Ti3Co2Ag3 (P-62m)

This crystal was modelled from Ti3Co2Cu3 (P-62m) by replacing Cu by Ag.

Method
Structure relaxed by r2SCAN in a DFT program. Relaxed separately: PBEsol and the machine-learned potential PET-OMat-S.

Computing times, on virtual CPUs of a shared Intel Xeon server
Method | k-points | One run
r2SCAN | 7×7×14 | 2 min on 1 CPU
PBEsol | 7×7×14 | 1.7 min on 1 CPU
r2SCAN+rVV10 | 7×7×14 | 93 s on 1 CPU
PET-OMat-S | n/a | under 1 s on 1 CPU
One run is the wall time to compute the 8-atom cell from scratch, at fixed geometry with those k-points, plus any analysis of its bands, orbitals and charges, which differs between methods.

The properties listed below are for a state with no moment on Co. The density of states is a broadened average over interpolated bands, and can be 20% or more from the value at the Fermi level itself.

Structure
The crystal is hexagonal (P-62m). Its primitive cell in JSON:
{"lattice_angstrom": [[6.9338, 0.0, 0.0], [-3.4669, 6.0048, 0.0], [0.0, 0.0, 2.877]], "species": ["Ti", "Ti", "Ti", "Co", "Co", "Ag", "Ag", "Ag"], "fractional": [[0.0, 0.5719, 0.0], [0.5719, 0.0, 0.0], [0.4281, 0.4281, 0.0], [0.6667, 0.3333, 0.5], [0.3333, 0.6667, 0.5], [0.0, 0.2295, 0.5], [0.2295, 0.0, 0.5], [0.7705, 0.7705, 0.5]]}

Stability
At 0 K, r2SCAN finds no imaginary vibration at the zone centre, though PET-OMat-S finds almost no stiffness against one strain.

Properties
Property | r2SCAN | PBEsol | PET-OMat-S
Formation energy (eV/atom) | −0.090 | −0.183 | −0.145
Volume per atom (Å³) | 14.97 | 14.64 | 15.27
Bulk modulus (GPa) | n/a | 156 | n/a
Density of states at E_F (states/eV per atom) | 0.54 | 0.64 | n/a
Shear modulus (GPa) | n/a | 64 | n/a
Debye temperature from elasticity (K) | n/a | 378 | n/a

It has no band gap in r2SCAN, and the states at the Fermi level are mainly Ti d. The force field EAM disagrees on the shear modulus, giving 38 GPa.